Crystal record: Mg3CdBeSeTe4 (Cm)

Mg3CdBeSeTe4 was derived from Cd4HgSeTe4 (Imm2; itself made from CdTe by substitution) by replacing 75% of the Cd by Mg in an ordered pattern, then replacing Hg by Be.

Method
Our DFT code relaxed the cell in PBEsol, with our DFT code's soft PAW datasets, plane waves to 420 eV, Gaussian smearing of 0.02 eV. That geometry also served for G0W0@r2SCAN (VASP). A copy was also relaxed with the machine-learned potential MACE-MPA-0.

Computing times, on virtual CPUs of a shared AMD EPYC server
Method | k-points | One run
PBEsol (our DFT code) | 5×4×5 | 2.1 min on 1 CPU
r2SCAN (our DFT code) | 5×4×5 | 88 s on 1 CPU
HSE06 (VASP) | 3×2×3 | not given
DD-RSH-CAM (our DFT code) | 3×2×3 | 2.5 min on 1 CPU
G0W0@r2SCAN (VASP) | 3×2×3 | not given
evGW0@r2SCAN (VASP) | 2×2×2 | not given
MACE-MPA-0 | n/a | under 1 s on 1 CPU
One run is the wall time to compute the 10-atom cell from scratch, at fixed geometry with those k-points, plus any analysis of its bands, orbitals and charges, which differs between methods. One run of DD-RSH-CAM (our DFT code) leaves out the run for its permittivity.

The G0W0@r2SCAN gap is rough, as its basis and k-mesh aren't fully converged. Spin-orbit coupling is left out of the properties listed below, though the crystal holds Te.

Structure
Monoclinic, Cm (No. 8), with a = 23.091 Å, b = 4.319 Å, c = 6.136 Å, β = 105.3°
Se 2a (0.9999, 0, 0.698)
Cd 2a (0.6954, 0, 0.688)
Mg 2a (0.0854, 0, 0.069), 2a (0.9142, 0, 0.899), 2a (0.3047, 0, 0.298)
Te 2a (0.1961, 0, 0.974), 2a (0.5861, 0, 0.354), 2a (0.4137, 0, 0.183), 2a (0.8045, 0, 0.574)
Be 2a (0.5001, 0, 0.512)

Properties
Band gap (eV): PBEsol gives 1.42, G0W0@r2SCAN gives 2.73
Formation energy (eV/atom): PBEsol gives −0.655, MACE-MPA-0 gives −0.713
Volume per atom (Å³): PBEsol gives 29.51, MACE-MPA-0 gives 30.92
Bulk modulus (GPa): PBEsol gives 41, MACE-MPA-0 gives 41

In PBEsol the gap is nearly direct; the valence edge is mainly Te p. The self-consistent evGW0@r2SCAN in the program VASP gives a band gap of 2.82 eV.

Stability
At 0 K, PBEsol finds no imaginary vibration at the zone centre, though r2SCAN in our DFT code finds it unstable, with imaginary vibration at the zone centre (down to 42i cm⁻¹).